Relaxed structures: Zr2TaNbN4

Biaxial strain was applied to Zr2TaNbN4 in the (001) plane. Positive strain is tensile. Indices refer to the conventional cell of the ordered crystal (Pmm2). The atoms and the rest of the lattice relaxed, so that the only stress is the imposed one.

Zr2TaNbN4 (Pmm2), -1% biaxial strain in the (001) plane, relaxed in r2SCAN (VASP):
{"group": "Pmm2", "cell": {"a": 3.034, "b": 5.477, "c": 5.363}, "sites": [["N", "2g", 0, 0.2481, 0.0114], ["N", "2h", 0.5, 0.254, 0.4889], ["Nb", "1c", 0.5, 0, 0.1673], ["Ta", "1b", 0, 0.5, 0.3306], ["Zr", "1a", 0, 0, 0.6642], ["Zr", "1d", 0.5, 0.5, 0.8372]]}

Zr2TaNbN4 (Pmm2), -1% biaxial strain in the (001) plane, relaxed in PBEsol (Quantum ESPRESSO):
{"group": "Pmm2", "cell": {"a": 3.017, "b": 5.418, "c": 5.332}, "sites": [["N", "2g", 0, 0.2478, 0.0114], ["N", "2h", 0.5, 0.254, 0.4888], ["Nb", "1c", 0.5, 0, 0.1678], ["Ta", "1b", 0, 0.5, 0.3305], ["Zr", "1a", 0, 0, 0.6648], ["Zr", "1d", 0.5, 0.5, 0.8363]]}

Zr2TaNbN4 (Pmm2), +1% biaxial strain in the (001) plane, relaxed in r2SCAN (VASP):
{"group": "Pmm2", "cell": {"a": 3.096, "b": 5.588, "c": 5.3}, "sites": [["N", "2g", 0, 0.2483, 0.0115], ["N", "2h", 0.5, 0.2543, 0.4888], ["Nb", "1c", 0.5, 0, 0.1663], ["Ta", "1b", 0, 0.5, 0.3316], ["Zr", "1a", 0, 0, 0.664], ["Zr", "1d", 0.5, 0.5, 0.8375]]}

Zr2TaNbN4 (Pmm2), +1% biaxial strain in the (001) plane, relaxed in PBEsol (Quantum ESPRESSO):
{"group": "Pmm2", "cell": {"a": 3.077, "b": 5.528, "c": 5.264}, "sites": [["N", "2g", 0, 0.2478, 0.0117], ["N", "2h", 0.5, 0.2543, 0.4886], ["Nb", "1c", 0.5, 0, 0.1662], ["Ta", "1b", 0, 0.5, 0.3321], ["Zr", "1a", 0, 0, 0.664], ["Zr", "1d", 0.5, 0.5, 0.8372]]}

Zr2TaNbN4 (Pmm2), +2% biaxial strain in the (001) plane, relaxed in r2SCAN (VASP):
{"group": "Pmm2", "cell": {"a": 3.126, "b": 5.643, "c": 5.271}, "sites": [["N", "2g", 0, 0.2484, 0.0116], ["N", "2h", 0.5, 0.2545, 0.4887], ["Nb", "1c", 0.5, 0, 0.1663], ["Ta", "1b", 0, 0.5, 0.3317], ["Zr", "1a", 0, 0, 0.6643], ["Zr", "1d", 0.5, 0.5, 0.8373]]}

Zr2TaNbN4 (Pmm2), +2% biaxial strain in the (001) plane, relaxed in PBEsol (Quantum ESPRESSO):
{"group": "Pmm2", "cell": {"a": 3.108, "b": 5.583, "c": 5.234}, "sites": [["N", "2g", 0, 0.2479, 0.0117], ["N", "2h", 0.5, 0.2545, 0.4884], ["Nb", "1c", 0.5, 0, 0.1658], ["Ta", "1b", 0, 0.5, 0.3326], ["Zr", "1a", 0, 0, 0.664], ["Zr", "1d", 0.5, 0.5, 0.8372]]}

Zr2TaNbN4 (Pmm2), +2% biaxial strain in the (001) plane, other dimensions held, relaxed in r2SCAN (VASP):
{"group": "Pmm2", "cell": {"a": 3.126, "b": 5.643, "c": 5.331}, "sites": [["N", "2g", 0, 0.2485, 0.0118], ["N", "2h", 0.5, 0.2545, 0.4885], ["Nb", "1c", 0.5, 0, 0.1665], ["Ta", "1b", 0, 0.5, 0.3312], ["Zr", "1a", 0, 0, 0.6641], ["Zr", "1d", 0.5, 0.5, 0.8376]]}

Zr2TaNbN4 (Pmm2), +2% biaxial strain in the (001) plane, other dimensions held, relaxed in PBEsol (Quantum ESPRESSO):
{"group": "Pmm2", "cell": {"a": 3.108, "b": 5.583, "c": 5.297}, "sites": [["N", "2g", 0, 0.248, 0.0121], ["N", "2h", 0.5, 0.2545, 0.4882], ["Nb", "1c", 0.5, 0, 0.1663], ["Ta", "1b", 0, 0.5, 0.3319], ["Zr", "1a", 0, 0, 0.6641], ["Zr", "1d", 0.5, 0.5, 0.8372]]}
